Relaxed structures: PtAu3

In PtAu3, one Pt atom in 8 was replaced by Co or Zn. All runs used one cell of 32 atoms, in which the atoms and the lattice relaxed.

PtAu3 (Pmm2), relaxed in r2SCAN:
{"group": "Pmm2", "cell": {"a": 2.88, "b": 4.8, "c": 4.902}, "sites": [["Au", "1b", 0, 0.5, 0.6435], ["Au", "1c", 0.5, 0, 0.4851], ["Au", "1d", 0.5, 0.5, 0.137], ["Pt", "1a", 0, 0, 0.9866]]}

PtAu3 (Pmm2), relaxed in PBEsol:
{"group": "Pmm2", "cell": {"a": 2.849, "b": 4.756, "c": 4.869}, "sites": [["Au", "1b", 0, 0.5, 0.6441], ["Au", "1c", 0.5, 0, 0.4841], ["Au", "1d", 0.5, 0.5, 0.1383], ["Pt", "1a", 0, 0, 0.9856]]}

PtAu3 (Pmm2), relaxed in r2SCAN+rVV10:
{"group": "Pmm2", "cell": {"a": 2.862, "b": 4.772, "c": 4.882}, "sites": [["Au", "1b", 0, 0.5, 0.6441], ["Au", "1c", 0.5, 0, 0.4843], ["Au", "1d", 0.5, 0.5, 0.1381], ["Pt", "1a", 0, 0, 0.9857]]}

PtAu3 (Pmm2), relaxed in HSE06:
{"group": "Pmm2", "cell": {"a": 2.895, "b": 4.777, "c": 4.896}, "sites": [["Au", "1b", 0, 0.5, 0.6436], ["Au", "1c", 0.5, 0, 0.4852], ["Au", "1d", 0.5, 0.5, 0.137], ["Pt", "1a", 0, 0, 0.9865]]}

PtAu3 (Pmm2), relaxed in HISS:
{"group": "Pmm2", "cell": {"a": 2.893, "b": 4.769, "c": 4.888}, "sites": [["Au", "1b", 0, 0.5, 0.6433], ["Au", "1c", 0.5, 0, 0.4854], ["Au", "1d", 0.5, 0.5, 0.1367], ["Pt", "1a", 0, 0, 0.9868]]}

Co substituting for Pt in PtAu3 (Pmm2), 1 in 8, spin-polarized, relaxed in r2SCAN:
{"group": "Imm2", "cell": {"a": 9.564, "b": 11.606, "c": 9.733}, "sites": [["Au", "4c", 0.2495, 0, 0.8192], ["Au", "4c", 0.2498, 0.5, 0.8192], ["Au", "4d", 0, 0.1233, 0.7491], ["Au", "4d", 0, 0.1234, 0.2422], ["Au", "4d", 0, 0.3745, 0.2444], ["Au", "4d", 0, 0.3747, 0.7441], ["Au", "8e", 0.2468, 0.1239, 0.0656], ["Au", "8e", 0.2494, 0.1252, 0.5662], ["Au", "8e", 0.25, 0.25, 0.3193], ["Co", "2a", 0, 0, 0.9982], ["Pt", "2a", 0, 0, 0.4968], ["Pt", "2b", 0, 0.5, 0.4957], ["Pt", "2b", 0, 0.5, 0.9955], ["Pt", "4d", 0, 0.2486, 0.9954], ["Pt", "4d", 0, 0.2501, 0.4956]]}

Co substituting for Pt in PtAu3 (Pmm2), 1 in 8, spin-polarized, relaxed in PBEsol:
{"group": "Imm2", "cell": {"a": 9.498, "b": 11.325, "c": 9.755}, "sites": [["Au", "4c", 0.2471, 0, 0.8245], ["Au", "4c", 0.2496, 0.5, 0.8235], ["Au", "4d", 0, 0.1231, 0.2385], ["Au", "4d", 0, 0.1236, 0.7434], ["Au", "4d", 0, 0.3746, 0.7408], ["Au", "4d", 0, 0.3747, 0.2404], ["Au", "8e", 0.2473, 0.1238, 0.07], ["Au", "8e", 0.2494, 0.2499, 0.3231], ["Au", "8e", 0.2498, 0.3747, 0.0705], ["Co", "2a", 0, 0, 0.9917], ["Pt", "2a", 0, 0, 0.4923], ["Pt", "2b", 0, 0.5, 0.4914], ["Pt", "2b", 0, 0.5, 0.9914], ["Pt", "4d", 0, 0.245, 0.9912], ["Pt", "4d", 0, 0.2502, 0.4916]]}

Co substituting for Pt in PtAu3 (Pmm2), 1 in 8, spin-polarized, relaxed in r2SCAN+rVV10:
{"group": "Imm2", "cell": {"a": 9.516, "b": 11.508, "c": 9.707}, "sites": [["Au", "4c", 0.2492, 0, 0.8203], ["Au", "4c", 0.2498, 0.5, 0.8201], ["Au", "4d", 0, 0.1234, 0.2414], ["Au", "4d", 0, 0.1234, 0.748], ["Au", "4d", 0, 0.3745, 0.2434], ["Au", "4d", 0, 0.3747, 0.7432], ["Au", "8e", 0.2469, 0.124, 0.0666], ["Au", "8e", 0.2495, 0.1252, 0.5673], ["Au", "8e", 0.2499, 0.25, 0.3202], ["Co", "2a", 0, 0, 0.9969], ["Pt", "2a", 0, 0, 0.4957], ["Pt", "2b", 0, 0.5, 0.4946], ["Pt", "2b", 0, 0.5, 0.9945], ["Pt", "4d", 0, 0.2484, 0.9944], ["Pt", "4d", 0, 0.2501, 0.4946]]}

Zn substituting for Pt in PtAu3 (Pmm2), 1 in 8, relaxed in r2SCAN:
{"group": "Imm2", "cell": {"a": 9.626, "b": 11.405, "c": 9.862}, "sites": [["Au", "4c", 0.2489, 0, 0.8252], ["Au", "4c", 0.2499, 0.5, 0.8247], ["Au", "4d", 0, 0.1235, 0.2389], ["Au", "4d", 0, 0.1237, 0.7394], ["Au", "4d", 0, 0.3741, 0.238], ["Au", "4d", 0, 0.3748, 0.7405], ["Au", "8e", 0.2494, 0.1246, 0.0727], ["Au", "8e", 0.2495, 0.3748, 0.0714], ["Au", "8e", 0.2497, 0.2491, 0.8253], ["Pt", "2a", 0, 0, 0.4902], ["Pt", "2b", 0, 0.5, 0.4897], ["Pt", "2b", 0, 0.5, 0.9904], ["Pt", "4d", 0, 0.2422, 0.9894], ["Pt", "4d", 0, 0.2507, 0.4896], ["Zn", "2a", 0, 0, 0.9895]]}

Zn substituting for Pt in PtAu3 (Pmm2), 1 in 8, relaxed in PBEsol:
{"group": "Imm2", "cell": {"a": 9.517, "b": 11.32, "c": 9.781}, "sites": [["Au", "4c", 0.2487, 0, 0.8245], ["Au", "4c", 0.2499, 0, 0.3239], ["Au", "4d", 0, 0.1238, 0.239], ["Au", "4d", 0, 0.124, 0.7404], ["Au", "4d", 0, 0.3744, 0.2392], ["Au", "4d", 0, 0.375, 0.7404], ["Au", "8e", 0.2489, 0.1247, 0.0721], ["Au", "8e", 0.2498, 0.2492, 0.8246], ["Au", "8e", 0.2499, 0.3749, 0.071], ["Pt", "2a", 0, 0, 0.4907], ["Pt", "2b", 0, 0.5, 0.4904], ["Pt", "2b", 0, 0.5, 0.991], ["Pt", "4d", 0, 0.2452, 0.9901], ["Pt", "4d", 0, 0.2506, 0.4903], ["Zn", "2a", 0, 0, 0.9899]]}

Zn substituting for Pt in PtAu3 (Pmm2), 1 in 8, relaxed in r2SCAN+rVV10:
{"group": "Imm2", "cell": {"a": 9.561, "b": 11.355, "c": 9.812}, "sites": [["Au", "4c", 0.2486, 0, 0.8249], ["Au", "4c", 0.2499, 0.5, 0.8244], ["Au", "4d", 0, 0.1235, 0.2389], ["Au", "4d", 0, 0.1238, 0.74], ["Au", "4d", 0, 0.3743, 0.2384], ["Au", "4d", 0, 0.3749, 0.7405], ["Au", "8e", 0.2491, 0.1245, 0.0724], ["Au", "8e", 0.2496, 0.3748, 0.0713], ["Au", "8e", 0.2498, 0.2493, 0.8249], ["Pt", "2a", 0, 0, 0.4904], ["Pt", "2b", 0, 0.5, 0.49], ["Pt", "2b", 0, 0.5, 0.9907], ["Pt", "4d", 0, 0.2433, 0.9897], ["Pt", "4d", 0, 0.2506, 0.4899], ["Zn", "2a", 0, 0, 0.9897]]}

Zn substituting for Pt in PtAu3 (Pmm2), 1 in 8, relaxed in HSE06:
{"group": "Imm2", "cell": {"a": 9.583, "b": 11.462, "c": 9.86}, "sites": [["Au", "4c", 0.2495, 0, 0.8245], ["Au", "4c", 0.25, 0, 0.3242], ["Au", "4d", 0, 0.1239, 0.24], ["Au", "4d", 0, 0.124, 0.7395], ["Au", "4d", 0, 0.3742, 0.2386], ["Au", "4d", 0, 0.375, 0.7409], ["Au", "8e", 0.2496, 0.3749, 0.0707], ["Au", "8e", 0.2497, 0.2491, 0.8248], ["Au", "8e", 0.2498, 0.1248, 0.0722], ["Pt", "2a", 0, 0, 0.4908], ["Pt", "2b", 0, 0.5, 0.4903], ["Pt", "2b", 0, 0.5, 0.9909], ["Pt", "4d", 0, 0.2434, 0.99], ["Pt", "4d", 0, 0.2508, 0.4901], ["Zn", "2a", 0, 0, 0.9903]]}

Zn substituting for Pt in PtAu3 (Pmm2), 1 in 8, relaxed in HISS:
{"group": "Imm2", "cell": {"a": 9.564, "b": 11.461, "c": 9.84}, "sites": [["Au", "4c", 0.2494, 0, 0.8244], ["Au", "4c", 0.25, 0.5, 0.8242], ["Au", "4d", 0, 0.1238, 0.24], ["Au", "4d", 0, 0.1239, 0.7397], ["Au", "4d", 0, 0.3742, 0.2386], ["Au", "4d", 0, 0.3749, 0.741], ["Au", "8e", 0.2496, 0.3748, 0.0707], ["Au", "8e", 0.2498, 0.1247, 0.072], ["Au", "8e", 0.2498, 0.2492, 0.8247], ["Pt", "2a", 0, 0, 0.4909], ["Pt", "2b", 0, 0.5, 0.4904], ["Pt", "2b", 0, 0.5, 0.991], ["Pt", "4d", 0, 0.2428, 0.99], ["Pt", "4d", 0, 0.2508, 0.4902], ["Zn", "2a", 0, 0, 0.9905]]}
